Trigonal TaWTi3C5 from first principles

This crystal was derived from ZrWTi3C5 (R3m; itself made from WTi4C5 by substitution) by replacing Zr by Ta.

VASP relaxed the cell in r2SCAN, with PBE PAW potentials (C, Ti_sv, Ta_pv, W_sv), a 520 eV cutoff, Gaussian smearing of 0.1 eV. A copy was also relaxed with PBEsol (Quantum ESPRESSO) and the machine-learned potential PET-MAD-S 1.6.

Computing times, on virtual CPUs of a shared Intel Xeon server
Method | k-points | One run
r2SCAN (VASP) | 11×11×11 | not given
PBEsol (Quantum ESPRESSO) | 11×11×11 | 8 min on 8 CPUs
mBEEF (VASP) | 11×11×11 | not given
PET-MAD-S 1.6 | n/a | under 1 s on 1 CPU
PBEsol+DMFT (w2dynamics) | 12×12×12 | not given
One run is the wall time to compute the 10-atom cell from scratch, at fixed geometry with those k-points, plus any analysis of its bands, orbitals and charges, which differs between methods. DMFT's k-points and times are for primitive cells, which can have fewer atoms, and one run covers its bands and all the iterations of its loop.

The formation energy's elemental references include diamond-cubic C. The density of states is a broadened average over interpolated bands, and can be 20% or more from the value at the Fermi level itself.

Property | Method and value
Formation energy (eV/atom) | r2SCAN gives −0.809, PBEsol gives −0.737, PET-MAD-S 1.6 gives −0.799
Volume per atom (Å³) | r2SCAN gives 10.40, PBEsol gives 10.16, PET-MAD-S 1.6 gives 10.40
Bulk modulus (GPa) | PET-MAD-S 1.6 gives 244
Density of states at E_F (states/eV per atom) | r2SCAN gives 0.29, PBEsol gives 0.31

It has no band gap in r2SCAN, and the states at the Fermi level are mainly Ti d and W d. Dynamical mean-field theory (PBEsol+DMFT in w2dynamics; U = 3.7 eV and J = 0.57 eV on Ti d) describes the paramagnet at 600 K. Such results depend on U and J. The paramagnet is a Fermi liquid. It has a mass enhancement of 1.0 and no large unscreened d moment.

At 0 K, PET-MAD-S 1.6 finds it unstable, with imaginary vibration in a supercell of 40 atoms (down to 129i cm⁻¹).

{"space_group": "R3m (No. 160, hexagonal axes)", "abc_angstrom": [3.086, 3.086, 37.842], "angles": [90, 90, 120], "sites": [["C", "3a", 0, 0, 0.5993], ["C", "3a", 0, 0, 0.401], ["C", "3a", 0, 0, 0.999], ["C", "3a", 0, 0, 0.2], ["C", "3a", 0, 0, 0.8006], ["Ti", "3a", 0, 0, 0.1009], ["Ti", "3a", 0, 0, 0.2991], ["Ti", "3a", 0, 0, 0.9003], ["Ta", "3a", 0, 0, 0.6997], ["W", "3a", 0, 0, 0.5002]]}